Relaxed structures: AgZn2GaO4

In AgZn2GaO4, every Zn atom was replaced by Mg, Cu or Hg. Each began in the structure of AgZn2GaO4, and the atoms and the lattice relaxed within its symmetry.

AgZn2GaO4 (I-42m), relaxed in MS1 (VASP):
{"group": "I-42m", "cell": {"a": 4.86, "c": 8.712}, "sites": [["Ag", "2a", 0, 0, 0], ["Ga", "2b", 0, 0, 0.5], ["O", "8i", 0.2086, 0.2086, 0.6352], ["Zn", "4d", 0, 0.5, 0.25]]}

AgZn2GaO4 (I-42m), relaxed in HISS (our DFT code):
{"group": "I-42m", "cell": {"a": 4.808, "c": 8.638}, "sites": [["Ag", "2a", 0, 0, 0], ["Ga", "2b", 0, 0, 0.5], ["O", "8i", 0.2086, 0.2086, 0.6351], ["Zn", "4d", 0, 0.5, 0.25]]}

AgZn2GaO4 (I-42m), relaxed in vdW-DF-cx (SIESTA):
{"group": "I-42m", "cell": {"a": 4.921, "c": 8.42}, "sites": [["Ag", "2a", 0, 0, 0], ["Ga", "2b", 0, 0, 0.5], ["O", "8i", 0.2118, 0.2118, 0.6374], ["Zn", "4d", 0, 0.5, 0.25]]}

AgMg2GaO4 (I-42m), relaxed in PBEsol (our DFT code):
{"group": "I-42m", "cell": {"a": 4.819, "c": 8.686}, "sites": [["Ag", "2a", 0, 0, 0], ["Ga", "2b", 0, 0, 0.5], ["Mg", "4d", 0, 0.5, 0.25], ["O", "8i", 0.2108, 0.2108, 0.6351]]}

AgMg2GaO4 (I-42m), relaxed in MS1 (VASP):
{"group": "I-42m", "cell": {"a": 4.836, "c": 8.714}, "sites": [["Ag", "2a", 0, 0, 0], ["Ga", "2b", 0, 0, 0.5], ["Mg", "4d", 0, 0.5, 0.25], ["O", "8i", 0.2087, 0.2087, 0.6361]]}

AgMg2GaO4 (I-42m), relaxed in HISS (our DFT code):
{"group": "I-42m", "cell": {"a": 4.818, "c": 8.622}, "sites": [["Ag", "2a", 0, 0, 0], ["Ga", "2b", 0, 0, 0.5], ["Mg", "4d", 0, 0.5, 0.25], ["O", "8i", 0.2088, 0.2088, 0.635]]}

AgMg2GaO4 (I-42m), relaxed in vdW-DF-cx (SIESTA):
{"group": "I-42m", "cell": {"a": 4.929, "c": 8.55}, "sites": [["Ag", "2a", 0, 0, 0], ["Ga", "2b", 0, 0, 0.5], ["Mg", "4d", 0, 0.5, 0.25], ["O", "8i", 0.2111, 0.2111, 0.6362]]}

AgCu2GaO4 (I-42m), spin-polarized, relaxed in PBEsol (our DFT code):
{"group": "I-42m", "cell": {"a": 5.138, "c": 6.977}, "sites": [["Ag", "2a", 0, 0, 0], ["Cu", "4d", 0, 0.5, 0.25], ["Ga", "2b", 0, 0, 0.5], ["O", "8i", 0.207, 0.207, 0.658]]}

AgCu2GaO4 (I-42m), spin-polarized, relaxed in MS1 (VASP):
{"group": "I-42m", "cell": {"a": 5.169, "c": 7.089}, "sites": [["Ag", "2a", 0, 0, 0], ["Cu", "4d", 0, 0.5, 0.25], ["Ga", "2b", 0, 0, 0.5], ["O", "8i", 0.2024, 0.2024, 0.659]]}

AgCu2GaO4 (I-42m), spin-polarized, relaxed in HISS (our DFT code):
{"group": "I-42m", "cell": {"a": 5.128, "c": 7.046}, "sites": [["Ag", "2a", 0, 0, 0], ["Cu", "4d", 0, 0.5, 0.25], ["Ga", "2b", 0, 0, 0.5], ["O", "8i", 0.202, 0.202, 0.6583]]}

AgCu2GaO4 (I-42m), spin-polarized, relaxed in vdW-DF-cx (SIESTA) (doubtful):
{"group": "I-42m", "cell": {"a": 5.331, "c": 6.388}, "sites": [["Ag", "2a", 0, 0, 0], ["Cu", "4d", 0, 0.5, 0.25], ["Ga", "2b", 0, 0, 0.5], ["O", "8i", 0.1978, 0.1978, 0.6836]]}

AgHg2GaO4 (I-42m), relaxed in PBEsol (our DFT code):
{"group": "I-42m", "cell": {"a": 5.172, "c": 9.176}, "sites": [["Ag", "2a", 0, 0, 0], ["Ga", "2b", 0, 0, 0.5], ["Hg", "4d", 0, 0.5, 0.25], ["O", "8i", 0.2129, 0.2129, 0.6105]]}

AgHg2GaO4 (I-42m), relaxed in MS1 (VASP):
{"group": "I-42m", "cell": {"a": 5.225, "c": 9.3}, "sites": [["Ag", "2a", 0, 0, 0], ["Ga", "2b", 0, 0, 0.5], ["Hg", "4d", 0, 0.5, 0.25], ["O", "8i", 0.2091, 0.2091, 0.6109]]}

AgHg2GaO4 (I-42m), relaxed in HISS (our DFT code):
{"group": "I-42m", "cell": {"a": 5.21, "c": 8.992}, "sites": [["Ag", "2a", 0, 0, 0], ["Ga", "2b", 0, 0, 0.5], ["Hg", "4d", 0, 0.5, 0.25], ["O", "8i", 0.2061, 0.2061, 0.6151]]}

AgHg2GaO4 (I-42m), relaxed in vdW-DF-cx (SIESTA) (doubtful: it relaxed to a cell whose proportions differ from the given one's by over 8%):
{"group": "I-42m", "cell": {"a": 5.409, "c": 8.388}, "sites": [["Ag", "2a", 0, 0, 0], ["Ga", "2b", 0, 0, 0.5], ["Hg", "4d", 0, 0.5, 0.25], ["O", "8i", 0.2146, 0.2146, 0.6099]]}
